Crystal record: Sn5Si4Ge (R3m)

Sn5Si4Ge was derived from SnGe (R3m; itself made from Ge by substitution) by replacing 80% of the Ge by Si in an ordered pattern.

We optimised the atoms and lattice with plane-wave PBEsol, keeping the symmetry. For comparison we relaxed it with the machine-learned potential PET-OMat-S.

Computing times, on virtual CPUs of a shared Intel Xeon (Granite Rapids) server
Method | k-points | One run
PBEsol | 8×8×8 | 4.5 min on 1 CPU
PET-OMat-S | n/a | under 1 s on 1 CPU
One run is the wall time to compute the 10-atom cell from scratch, at fixed geometry with those k-points, plus any analysis of its bands, orbitals and charges, which differs between methods.

The density of states is a broadened average over interpolated bands, and can be 20% or more from the value at the Fermi level itself.

The crystal is trigonal, R3m (No. 160, hexagonal axes), with a = 4.216 Å, c = 52.912 Å. Its sites are Ge 3a (0, 0, 0.0006); Si 3a (0, 0, 0.3468), 3a (0, 0, 0.8014), 3a (0, 0, 0.1462), 3a (0, 0, 0.9550); Sn 3a (0, 0, 0.3956), 3a (0, 0, 0.7524), 3a (0, 0, 0.1951), 3a (0, 0, 0.5519), 3a (0, 0, 0.6051).

Property | PBEsol | PET-OMat-S
Formation energy (eV/atom) | 0.179 | 0.198
Volume per atom (Å³) | 27.15 | 28.25
Bulk modulus (GPa) | n/a | 47
Density of states within 0.4 eV of E_F (states/eV per atom) | 0.18 | n/a

It has no band gap in PBEsol. With 11×11×11 k-points in place of 8×8×8, PBEsol gives a density of states within 0.4 eV of E_F of 0.20 states/eV per atom.

At 0 K, PET-OMat-S finds no imaginary vibration in a supercell of 40 atoms. In PBEsol it is unstable against its elements.